Orthorhombic Mn3Co4Ni5 from first principles

This crystal was modelled from Fe3Co4Ni5 (Pmm2; itself made from Ni3Fe by substitution) by replacing Fe by Mn.

Structure relaxed by PBEsol in the program VASP. Relaxed separately: the machine-learned potential PET-OMat-S.

Computing times, on virtual CPUs of a shared Intel Xeon server
Method | k-points | One run
PBEsol (VASP) | 10×10×3 | 4.6 min on 12 CPUs
PET-OMat-S | n/a | under 1 s on 1 CPU
One run is the wall time to compute the 12-atom cell from scratch, at fixed geometry with those k-points, plus any analysis of its bands, orbitals and charges, which differs between methods.

The formation energy's elemental references include antiferromagnetic fcc Mn. The density of states is a broadened average over interpolated bands, and can be 20% or more from the value at the Fermi level itself. Bulk Mn3Co4Ni5 was computed with parallel spins. At its relaxed geometry under PBEsol, one antiparallel start ends about 25 meV per magnetic atom higher, and no other order was tried.

The crystal is orthorhombic (Pmm2). Its primitive cell in fractional coordinates:
a, b, c = 3.482, 3.467, 10.403 Å; α, β, γ = 90°, 90°, 90°
Mn 0 0 0.002
Mn 0 0 0.3288
Mn 0 0 0.6697
Co 0 0.5 0.1654
Co 0.5 0 0.1648
Co 0 0.5 0.8332
Co 0.5 0.5 0.6685
Ni 0.5 0.5 0.9999
Ni 0 0.5 0.5002
Ni 0.5 0.5 0.3319
Ni 0.5 0 0.5
Ni 0.5 0 0.8357

Formation energy (eV/atom): PBEsol gives −0.009, PET-OMat-S gives −0.031
Spin moment per atom (μB): PBEsol gives 1.00
Volume per atom (Å³): PBEsol gives 10.47, PET-OMat-S gives 11.18
Bulk modulus (GPa): PET-OMat-S gives 143
Density of states within 0.4 eV of E_F (states/eV per atom): PBEsol gives 1.40

It has no band gap in PBEsol, and the states at the Fermi level are mainly Co d, Ni d and Mn d.

At 0 K, PET-OMat-S finds no imaginary vibration in a supercell of 48 atoms.